Relaxed structures: WP2

One point defect at a time was put into WP2: P vacancy (5-fold site); P vacancy (4-fold site). The perfect cell has 36 atoms. Its lattice was held, and the atoms relaxed.

A neutral P vacancy (5-fold site) in WP2 (Cmc21), 36-atom cell, relaxed in PBEsol:
35
Lattice="-4.7234 5.5671 4.9542 -4.7234 -5.5671 -4.9542 4.7234 -5.5671 4.9542" pbc="T T T"
W -3.136 -4.53 -2.464
P -6.298 -2.286 -1.475
P -3.159 -2.248 -1.507
P -1.574 -7.864 -1.348
P -4.72 -4.76 -0.603
P -1.574 -4.784 -0.627
W -7.902 -1.057 -0.056
W -4.694 -1.057 -0.056
W -3.142 -6.596 -0.002
W -0.007 -6.596 -0.002
W -1.574 -1.02 0.013
P 0.003 -8.877 1.008
P -4.733 -3.287 0.993
P -1.574 -3.317 0.991
P -1.574 -6.36 1.922
P 1.58 -6.333 1.884
P -3.239 -0.793 1.864
P 0.09 -0.793 1.864
W -3.146 -4.534 2.479
W -0.003 -4.534 2.479
W -4.737 1.037 2.491
W -1.574 1.007 2.466
P -4.714 3.319 3.447
P -3.141 -2.247 3.472
P -0.008 -2.247 3.472
P -4.712 -4.791 4.38
P -1.574 -4.839 4.44
P 1.563 -4.791 4.38
P -3.153 0.807 4.351
W -1.574 -1.024 4.95
P -3.139 2.28 5.948
P -1.574 -3.315 5.954
P 1.571 -3.31 5.962
P -0.005 -0.765 6.838
W -1.574 1.077 7.441

A neutral P vacancy (4-fold site) in WP2 (Cmc21), 36-atom cell, relaxed in PBEsol:
35
Lattice="-4.7234 5.5671 4.9542 -4.7234 -5.5671 -4.9542 4.7234 -5.5671 4.9542" pbc="T T T"
W -3.156 -4.576 -2.49
P -1.574 -7.833 -1.477
P -6.298 -2.26 -1.477
P -3.109 -2.274 -1.521
P -4.709 -4.754 -0.62
P -1.574 -4.777 -0.609
W -3.162 -6.603 -0.007
W -7.88 -1.033 -0.002
W -4.715 -1.033 -0.002
W -1.574 -1.045 -0.002
P 0.041 -8.876 0.99
P -4.697 -3.32 0.994
P -1.574 -3.326 1
P -1.574 -6.348 1.909
P 1.59 -6.338 1.869
P -6.298 -0.803 1.888
P -3.143 -0.796 1.899
P -0.006 -0.796 1.899
W -3.134 -4.542 2.5
W -0.015 -4.542 2.5
W -4.716 0.992 2.464
W -1.574 1.038 2.469
P -4.763 3.293 3.433
P -3.121 -2.277 3.492
P -0.028 -2.277 3.492
P -3.164 0.813 4.334
P -4.719 -4.794 4.369
P 1.57 -4.794 4.369
P -1.574 -4.664 4.637
W -4.711 -1.036 4.947
W -1.574 -0.956 4.87
P 1.533 -3.309 5.944
P -3.175 2.247 5.948
P -0.015 -0.771 6.823
W -1.574 1.036 7.42
